Relaxed structures: Sc2Pt

Films of Sc2Pt with (001) faces were cut to different thicknesses. Each has the bulk's composition, and bare surfaces. The in-plane lattice was held at the bulk's, and all atoms relaxed.

Sc2Pt (Pnma), relaxed in PBE (Quantum ESPRESSO):
{"group": "Pnma", "cell": {"a": 6.618, "b": 4.516, "c": 8.25}, "sites": [["Pt", "4c", 0.2408, 0.75, 0.4025], ["Sc", "4c", 0.0137, 0.75, 0.6743], ["Sc", "4c", 0.1483, 0.75, 0.0767]]}

The (001) surface of Sc2Pt (Pnma), 4.1 Å film, relaxed in PBE (Quantum ESPRESSO):
6
Lattice="6.6177 0 0 0 4.5155 0 0 0 15.8781" pbc="T T F"
Sc 0.623 1.129 6.793
Sc 3.932 3.387 6.793
Pt 4.963 1.129 7.939
Pt 1.655 3.387 7.939
Sc 2.685 1.129 9.085
Sc 5.994 3.387 9.085

The (001) surface of Sc2Pt (Pnma), 8.3 Å film, relaxed in PBE (Quantum ESPRESSO):
12
Lattice="6.6177 0 0 0 4.5155 0 0 0 20.006" pbc="T T F"
Sc 0.115 1.129 6.585
Pt 1.527 3.387 7.307
Sc 4.212 3.387 7.265
Pt 5.027 1.129 8.623
Sc 2.332 1.129 8.673
Sc 0.022 3.387 9.393
Sc 3.331 3.387 10.613
Sc 5.641 1.129 11.333
Pt 1.718 1.129 11.383
Sc 0.903 3.387 12.741
Pt 4.836 3.387 12.699
Sc 3.424 1.129 13.421

The (001) surface of Sc2Pt (Pnma), 12.4 Å film, relaxed in PBE (Quantum ESPRESSO):
18
Lattice="6.6177 0 0 0 4.5155 0 0 0 24.134" pbc="T T F"
Sc 0.191 1.129 6.579
Pt 1.596 3.387 7.308
Sc 4.295 3.387 7.274
Pt 5.113 1.129 8.63
Sc 2.434 1.129 8.655
Sc 0.093 3.387 9.411
Sc 3.41 3.387 10.64
Pt 1.706 1.129 11.283
Sc 5.624 1.129 11.41
Sc 0.994 3.387 12.724
Pt 4.912 3.387 12.851
Sc 3.208 1.129 13.494
Sc 6.524 1.129 14.723
Pt 1.505 3.387 15.504
Sc 4.184 3.387 15.479
Pt 5.022 1.129 16.826
Sc 2.323 1.129 16.86
Sc 6.427 3.387 17.555

The (001) surface of Sc2Pt (Pnma), 16.5 Å film, relaxed in PBE (Quantum ESPRESSO):
24
Lattice="6.6177 0 0 0 4.5155 0 0 0 28.262" pbc="T T F"
Sc 0.128 1.129 6.576
Pt 1.538 3.387 7.299
Sc 4.238 3.387 7.267
Sc 2.374 1.129 8.65
Pt 5.054 1.129 8.63
Sc 0.037 3.387 9.402
Sc 3.382 3.387 10.633
Pt 1.691 1.129 11.283
Sc 5.596 1.129 11.411
Sc 0.957 3.387 12.702
Pt 4.888 3.387 12.861
Sc 3.204 1.129 13.51
Sc 6.513 1.129 14.752
Pt 1.579 3.387 15.401
Sc 4.266 3.387 15.56
Sc 2.288 1.129 16.851
Pt 5 1.129 16.979
Sc 0.074 3.387 17.629
Sc 3.345 3.387 18.86
Pt 1.745 1.129 19.632
Sc 5.683 1.129 19.612
Sc 0.93 3.387 20.995
Pt 4.847 3.387 20.963
Sc 3.437 1.129 21.686
